Relaxed structures: Ga3NPAs

Films of Ga3NPAs with (010) faces were cut to different thicknesses. Each has the bulk's composition, and bare surfaces. Indices refer to the conventional cell of the ordered crystal (Cm). The in-plane lattice was held at the bulk's, and all atoms relaxed.

Ga3NPAs (Cm), relaxed in PBEsol (VASP):
{"group": "Cm", "cell": {"a": 12.222, "b": 3.674, "c": 5.15, "beta": 114.89}, "sites": [["As", "2a", 0.002, 0.5, 0.748], ["Ga", "2a", 0.0208, 0, 0.0619], ["Ga", "2a", 0.1711, 0.5, 0.6164], ["Ga", "2a", 0.3081, 0, 0.3282], ["N", "2a", 0.168, 0, 0.4185], ["P", "2a", 0.3301, 0.5, 0.077]]}

The (010) surface of Ga3NPAs (Cm), 3.7 Å film, relaxed in PBEsol (VASP):
12
Lattice="11.0867 0 0 -0.0031 5.1503 0 0 0 14.8371" pbc="T T F"
As 0.159 3.665 5.921
P 7.223 3.668 6.109
Ga 9.208 2.677 6.812
N 3.701 3.626 7.148
Ga 2.011 2.821 7.267
Ga 5.404 2.856 7.336
Ga 10.948 0.281 7.501
Ga 7.556 0.246 7.57
N 9.246 1.051 7.689
Ga 3.666 0.102 8.026
P 1.681 1.093 8.729
As 5.704 1.09 8.916

The (010) surface of Ga3NPAs (Cm), 5.5 Å film, relaxed in PBEsol (VASP):
18
Lattice="11.0867 0 0 -0.0031 5.1503 0 0 0 16.6743" pbc="T T F"
As 11.02 3.885 6.11
P 7.459 3.867 6.217
N 3.687 3.751 6.684
Ga 2.039 2.886 6.765
Ga 5.379 2.98 6.755
Ga 9.203 2.45 6.874
P 1.818 1.134 8.337
As 5.58 1.132 8.337
N 9.234 1.118 8.337
Ga 3.648 4.821 8.337
Ga 7.658 5.015 8.337
Ga 10.862 5.082 8.337
Ga 9.203 2.45 9.8
Ga 2.039 2.886 9.909
Ga 5.379 2.98 9.919
N 3.687 3.751 9.99
P 7.459 3.867 10.457
As 11.02 3.885 10.564

The (010) surface of Ga3NPAs (Cm), 7.3 Å film, relaxed in PBEsol (VASP):
24
Lattice="11.0867 0 0 -0.0031 5.1503 0 0 0 18.5114" pbc="T T F"
As 11.05 3.883 6.06
P 7.428 3.883 6.193
N 3.691 3.753 6.821
Ga 2.036 2.904 6.863
Ga 5.386 2.99 6.855
Ga 9.201 2.569 6.971
Ga 10.874 0.064 8.16
Ga 7.643 5.131 8.207
N 9.23 1.177 8.319
P 1.863 1.161 8.372
As 5.534 1.165 8.38
Ga 3.65 4.796 8.421
Ga 9.195 2.221 10.091
P 7.405 3.736 10.139
As 11.076 3.74 10.132
N 3.685 3.752 10.193
Ga 2.101 2.556 10.304
Ga 5.329 2.639 10.351
Ga 3.656 5.144 11.541
Ga 7.581 0.329 11.649
Ga 10.931 0.415 11.657
N 9.235 1.178 11.691
P 1.887 1.308 12.318
As 5.508 1.308 12.451
